Crystal record: V4O3S3 (R32)

V4O3S3 was modelled from Fe4O3S3 (R32; itself made from Fe2O3 by substitution) by replacing Fe by V.

PBE: plane-wave DFT (VASP), gave the structure

Computing times, on virtual CPUs of a shared server
Method | k-points | One run
PBE (VASP) | 7×7×7 | 2.3 min on 8 CPUs
One run is the wall time to compute the 10-atom cell from scratch, at fixed geometry with those k-points, plus any analysis of its bands, orbitals and charges, which differs between methods.

The density of states is a broadened average over interpolated bands, and can be 20% or more from the value at the Fermi level itself. The formation energy's elemental references include the S8 molecule. Bulk V4O3S3 was computed with parallel spins. At its relaxed geometry under PBE, the lower of two antiparallel starts ends about 55 meV per magnetic atom higher, and no other order was tried.

Formation energy (eV/atom): PBE gives −1.422
Spin moment per atom (μB): PBE gives 0.61
Volume per atom (Å³): PBE gives 13.16
Density of states at E_F (states/eV per atom): PBE gives 0.57

It has no band gap in PBE, and the states at the Fermi level are mainly V d. Local-orbital vdW-DF2 in the program SIESTA disagrees on the spin moment per atom, giving 0.80 μB. The machine-learned potential SevenNet-l3i5 has no result, as it relaxes the parent to another structure.

The crystal is trigonal (R32). Its primitive cell in POSCAR format:
V4O3S3
1.0
2.6841 1.5497 5.2734
-2.6841 1.5497 5.2734
0 -3.0994 5.2734
O S V
3 3 4
Direct
0.6841 0 0.3159
0.3159 0.6841 0
0 0.3159 0.6841
0.5 0.1803 0.8197
0.1803 0.8197 0.5
0.8197 0.5 0.1803
0.0781 0.0781 0.0781
0.9219 0.9219 0.9219
0.3901 0.3901 0.3901
0.6099 0.6099 0.6099